Computed properties of HgPb2Sn (Cm)

HgPb2Sn was built from In3Sn (C2/m) by replacing In by Pb, then replacing 33.3% of the Pb by Hg in an ordered pattern.

The geometry is from PBEsol (420 eV cutoff) under symmetry constraints.

Computing times, on virtual CPUs of a shared Intel Xeon (Granite Rapids) server
Method | k-points | One run
PBEsol | 12×12×3 | 2.9 min on 1 CPU
r2SCAN | 12×12×3 | 2.8 min on 1 CPU
One run is the wall time to compute the 4-atom cell from scratch, at fixed geometry with those k-points, plus any analysis of its bands, orbitals and charges, which differs between methods.

The density of states is a broadened average over interpolated bands, and can be 20% or more from the value at the Fermi level itself.

Volume per atom (Å³): PBEsol gives 27.48
Density of states within 0.4 eV of E_F (states/eV per atom): PBEsol gives 0.48

It has no band gap in PBEsol, and the states at the Fermi level are mainly Pb p and Sn p.

At 0 K, PBEsol finds no imaginary vibration at the zone centre. The machine-learned potential PET-OMAD-S relaxes the crystal into a higher symmetry, or very nearly so.

Monoclinic, Cm (No. 8), with a = 6.053 Å, b = 3.410 Å, c = 10.783 Å, β = 99.0°
Hg 2a (0.748, 0, 0.2436)
Pb 2a (0.499, 0, 0.4847), 2a (0.250, 0, 0.7578)
Sn 2a (0.002, 0, 0.0139)